Computed properties of Hf3Sc3Ru4Ni2 (I4/mmm)

Hf3Sc3Ru4Ni2 was built from Sc3Ru2Ni (P4/mmm) by replacing 50% of the Sc by Hf in an ordered pattern.

The geometry is from PBEsol (420 eV cutoff) under symmetry constraints. Values from the hybrid HSE06, the machine-learned potential MACE-MPA-0 and r2SCAN follow a separate relaxation.

Computing times, on virtual CPUs of a shared AMD EPYC server
Method | k-points | One run
PBEsol | 8×8×8 | 84 s on 1 CPU
r2SCAN | 8×8×8 | 90 s on 1 CPU
HSE06 | 8×8×8 | 3.6 min on 16 CPUs
MACE-MPA-0 | n/a | under 1 s on 1 CPU
One run is the wall time to compute the 12-atom cell from scratch, at fixed geometry with those k-points, plus any analysis of its bands, orbitals and charges, which differs between methods.

The properties listed below are for a state with no moment on Ni. HSE06 tends to make a metal's bands too wide and its moments too large, so a GGA is often nearer to measurement. The density of states is a broadened average over interpolated bands, and can be 20% or more from the value at the Fermi level itself.

Tetragonal, I4/mmm (No. 139), with a = 4.516 Å, c = 18.766 Å
Sc 2a (0, 0, 0), 4e (0, 0, 0.3321)
Hf 2b (0, 0, 1/2), 4e (0, 0, 0.1674)
Ni 4d (0, 1/2, 1/4)
Ru 8g (0, 1/2, 0.0862)

Formation energy (eV/atom): PBEsol gives −0.631, HSE06 gives −0.802, MACE-MPA-0 gives −0.664, r2SCAN gives −0.694
Volume per atom (Å³): PBEsol gives 15.94, HSE06 gives 16.32, MACE-MPA-0 gives 16.56, r2SCAN gives 16.29
Bulk modulus (GPa): PBEsol gives 169, MACE-MPA-0 gives 154, r2SCAN gives 166
Density of states within 0.4 eV of E_F (states/eV per atom): PBEsol gives 0.47, HSE06 gives 0.27, r2SCAN gives 0.40
Shear modulus (GPa): PBEsol gives 79, MACE-MPA-0 gives 73, r2SCAN gives 82
Debye temperature from elasticity (K): PBEsol gives 366, MACE-MPA-0 gives 353, r2SCAN gives 372

It has no band gap in PBEsol. It has none in HSE06 either.

At 0 K, PBEsol finds no imaginary vibration at the zone centre. Its PBEsol energy of mixing from Sc3Ru2Ni and Hf3Ru2Ni in the P4/mmm structure is −43 meV/atom.